Computed properties of Cu2In3Sn (Cmmm)

The starting structure is that of In (I4/mmm), with 1/6 of the In replaced by Sn and 1/3 of the In replaced by Cu in one ordered arrangement.

We optimised the atoms and lattice with plane-wave r2SCAN in our DFT code, keeping the symmetry. For comparison we relaxed it with the hybrid HSE06 (our DFT code), PBEsol (our DFT code) and the machine-learned potential PET-OMAD-S.

Computing times, on virtual CPUs of a shared AMD EPYC server
Method | k-points | One run
r2SCAN (our DFT code) | 9×9×9 | 92 s on 1 CPU
r2SCAN (GPAW) | 9×9×9 | not given
PBEsol (our DFT code) | 9×9×9 | 54 s on 1 CPU
r2SCAN+SOC (our DFT code) | 9×9×9 | 92 s on 2 CPUs
SCAN+rVV10 (VASP) | 9×9×9 | not given
HSE06 (our DFT code) | 7×7×7 | 56 s on 6 CPUs
PET-OMAD-S | n/a | under 1 s on 1 CPU
One run is the wall time to compute the 6-atom cell from scratch, at fixed geometry with those k-points, plus any analysis of its bands, orbitals and charges, which differs between methods.

A machine-learned potential finds that this structure, once disturbed, distorts and gains at least 119 meV per atom. HSE06 tends to make a metal's bands too wide and its moments too large, so a GGA is often nearer to measurement. The density of states is a broadened average over interpolated bands, and can be 20% or more from the value at the Fermi level itself.

The crystal is orthorhombic (Cmmm). Its primitive cell in fractional coordinates:
a, b, c = 7.455, 7.455, 4.18 Å; α, β, γ = 90°, 90°, 146.62°
Cu 0.2949 0.7051 0.5
Cu 0.7051 0.2949 0.5
In 0.8275 0.1725 0
In 0.5 0.5 0
In 0.1725 0.8275 0
Sn 0 0 0.5

Property | Method and value
Formation energy (eV/atom) | r2SCAN gives 0.213, HSE06 gives 0.158, PBEsol gives 0.187, PET-OMAD-S gives 0.181
Volume per atom (Å³) | r2SCAN gives 21.30, HSE06 gives 21.47, PBEsol gives 20.53, PET-OMAD-S gives 20.60
Density of states at E_F (states/eV per atom) | r2SCAN gives 0.40, HSE06 gives 0.37, PBEsol gives 0.42
Highest phonon at Γ (cm⁻¹) | PBEsol gives 154, PET-OMAD-S gives 161

It has no band gap in r2SCAN. It has none in HSE06 either.

At 0 K, PBEsol finds it unstable, with imaginary vibration at the zone centre (down to 41i cm⁻¹). In r2SCAN it is unstable against its elements.